Relaxed structures: KBiTi2O6

In KBiTi2O6, every Ti atom was replaced by Zr, Sn or Hf. Each began in the structure of KBiTi2O6, and the atoms and the lattice relaxed within its symmetry.

KBiTi2O6 (R3), relaxed in HSE06 (VASP):
{"group": "R3", "cell": {"a": 5.538, "c": 13.918}, "sites": [["Bi", "3a", 0, 0, 0.4683], ["K", "3a", 0, 0, 0.0006], ["O", "9b", 0.0114, 0.5178, 0.0218], ["O", "9b", 0.1432, 0.3357, 0.8452], ["Ti", "3a", 0, 0, 0.2424], ["Ti", "3a", 0, 0, 0.7546]]}

KBiTi2O6 (R3), relaxed in PBEsol (GPAW):
{"group": "R3", "cell": {"a": 5.527, "c": 13.797}, "sites": [["Bi", "3a", 0, 0, 0.5272], ["K", "3a", 0, 0, 0.9989], ["O", "9b", 0.0016, 0.4534, 0.4881], ["O", "9b", 0.1494, 0.8042, 0.3134], ["Ti", "3a", 0, 0, 0.2468], ["Ti", "3a", 0, 0, 0.7554]]}

KBiTi2O6 (R3), relaxed in r2SCAN (VASP):
{"group": "R3", "cell": {"a": 5.554, "c": 13.889}, "sites": [["Bi", "3a", 0, 0, 0.5292], ["K", "3a", 0, 0, 0.9989], ["O", "9b", 0.0021, 0.4633, 0.4882], ["O", "9b", 0.154, 0.8089, 0.3126], ["Ti", "3a", 0, 0, 0.246], ["Ti", "3a", 0, 0, 0.7563]]}

KBiTi2O6 (R3), relaxed in LDA+U (VASP):
{"group": "R3", "cell": {"a": 5.512, "c": 13.627}, "sites": [["Bi", "3a", 0, 0, 0.4775], ["K", "3a", 0, 0, 0.0028], ["O", "9b", 0.0144, 0.5378, 0.0169], ["O", "9b", 0.1074, 0.3336, 0.843], ["Ti", "3a", 0, 0, 0.2507], ["Ti", "3a", 0, 0, 0.7561]]}

KBiZr2O6 (R3), relaxed in PBEsol (GPAW):
{"group": "R3", "cell": {"a": 5.793, "c": 14.498}, "sites": [["Bi", "3a", 0, 0, 0.5337], ["K", "3a", 0, 0, 0.0002], ["O", "9b", 0.0907, 0.3355, 0.8223], ["O", "9b", 0.1372, 0.7815, 0.3126], ["Zr", "3a", 0, 0, 0.2422], ["Zr", "3a", 0, 0, 0.7522]]}

KBiZr2O6 (R3), relaxed in r2SCAN (VASP):
{"group": "R3", "cell": {"a": 5.838, "c": 14.601}, "sites": [["Bi", "3a", 0, 0, 0.5354], ["K", "3a", 0, 0, 0], ["O", "9b", 0.0948, 0.3351, 0.8226], ["O", "9b", 0.1395, 0.7826, 0.3118], ["Zr", "3a", 0, 0, 0.2415], ["Zr", "3a", 0, 0, 0.7527]]}

KBiZr2O6 (R3), relaxed in LDA+U (VASP):
{"group": "R3", "cell": {"a": 5.755, "c": 14.338}, "sites": [["Bi", "3a", 0, 0, 0.5302], ["K", "3a", 0, 0, 0.0002], ["O", "9b", 0.0838, 0.3364, 0.8226], ["O", "9b", 0.1325, 0.7765, 0.3135], ["Zr", "3a", 0, 0, 0.2433], ["Zr", "3a", 0, 0, 0.751]]}

KBiSn2O6 (R3), relaxed in PBEsol (GPAW):
{"group": "R3", "cell": {"a": 5.736, "c": 14.183}, "sites": [["Bi", "3a", 0, 0, 0.5273], ["K", "3a", 0, 0, 0.9983], ["O", "9b", 0.0872, 0.3354, 0.8249], ["O", "9b", 0.1329, 0.774, 0.3137], ["Sn", "3a", 0, 0, 0.2425], ["Sn", "3a", 0, 0, 0.7491]]}

KBiSn2O6 (R3), relaxed in r2SCAN (VASP):
{"group": "R3", "cell": {"a": 5.747, "c": 14.219}, "sites": [["Bi", "3a", 0, 0, 0.4724], ["K", "3a", 0, 0, 0.002], ["O", "9b", 0.0014, 0.4238, 0.5083], ["O", "9b", 0.0249, 0.5553, 0.0196], ["Sn", "3a", 0, 0, 0.251], ["Sn", "3a", 0, 0, 0.7579]]}

KBiSn2O6 (R3), relaxed in LDA+U (VASP):
{"group": "R3", "cell": {"a": 5.706, "c": 14.062}, "sites": [["Bi", "3a", 0, 0, 0.4746], ["K", "3a", 0, 0, 0.0016], ["O", "9b", 0.0025, 0.4185, 0.5083], ["O", "9b", 0.0258, 0.5626, 0.0193], ["Sn", "3a", 0, 0, 0.2511], ["Sn", "3a", 0, 0, 0.7568]]}

KBiHf2O6 (R3), relaxed in PBEsol (GPAW):
{"group": "R3", "cell": {"a": 5.776, "c": 14.438}, "sites": [["Bi", "3a", 0, 0, 0.5325], ["Hf", "3a", 0, 0, 0.2413], ["Hf", "3a", 0, 0, 0.7505], ["K", "3a", 0, 0, 0.9991], ["O", "9b", 0.0914, 0.3356, 0.823], ["O", "9b", 0.1374, 0.782, 0.3136]]}

KBiHf2O6 (R3), relaxed in r2SCAN (VASP):
{"group": "R3", "cell": {"a": 5.78, "c": 14.426}, "sites": [["Bi", "3a", 0, 0, 0.5335], ["Hf", "3a", 0, 0, 0.2409], ["Hf", "3a", 0, 0, 0.7513], ["K", "3a", 0, 0, 0.9987], ["O", "9b", 0.1007, 0.3348, 0.8231], ["O", "9b", 0.1426, 0.7875, 0.3131]]}

KBiHf2O6 (R3), relaxed in LDA+U (VASP):
{"group": "R3", "cell": {"a": 5.707, "c": 14.2}, "sites": [["Bi", "3a", 0, 0, 0.4714], ["Hf", "3a", 0, 0, 0.2502], ["Hf", "3a", 0, 0, 0.7574], ["K", "3a", 0, 0, 0.001], ["O", "9b", 0.0025, 0.4223, 0.5102], ["O", "9b", 0.0208, 0.5522, 0.0188]]}

KBiSn2O6 (R3), held on the lattice of KBiTi2O6, relaxed in HSE06 (VASP):
{"group": "R3", "cell": {"a": 5.539, "c": 13.92}, "sites": [["Bi", "3a", 0, 0, 0.4767], ["K", "3a", 0, 0, 0.0019], ["O", "9b", 0.0024, 0.4228, 0.5083], ["O", "9b", 0.0233, 0.5582, 0.0183], ["Sn", "3a", 0, 0, 0.2523], ["Sn", "3a", 0, 0, 0.7564]]}

KBiSn2O6 (R3), held on the lattice of KBiTi2O6, relaxed in PBEsol (GPAW):
{"group": "R3", "cell": {"a": 5.527, "c": 13.797}, "sites": [["Bi", "3a", 0, 0, 0.4795], ["K", "3a", 0, 0, 0.002], ["O", "9b", 0.0042, 0.4208, 0.5084], ["O", "9b", 0.0235, 0.5643, 0.0176], ["Sn", "3a", 0, 0, 0.2522], ["Sn", "3a", 0, 0, 0.7552]]}

KBiSn2O6 (R3), held on the lattice of KBiTi2O6, relaxed in r2SCAN (VASP):
{"group": "R3", "cell": {"a": 5.554, "c": 13.888}, "sites": [["Bi", "3a", 0, 0, 0.5214], ["K", "3a", 0, 0, 0.9977], ["O", "9b", 0.0891, 0.3363, 0.8251], ["O", "9b", 0.1297, 0.7737, 0.3157], ["Sn", "3a", 0, 0, 0.2441], ["Sn", "3a", 0, 0, 0.7475]]}

KBiSn2O6 (R3), held on the lattice of KBiTi2O6, relaxed in LDA+U (VASP):
{"group": "R3", "cell": {"a": 5.512, "c": 13.627}, "sites": [["Bi", "3a", 0, 0, 0.4813], ["K", "3a", 0, 0, 0.0019], ["O", "9b", 0.0052, 0.4196, 0.5084], ["O", "9b", 0.0243, 0.5687, 0.0175], ["Sn", "3a", 0, 0, 0.2517], ["Sn", "3a", 0, 0, 0.7543]]}
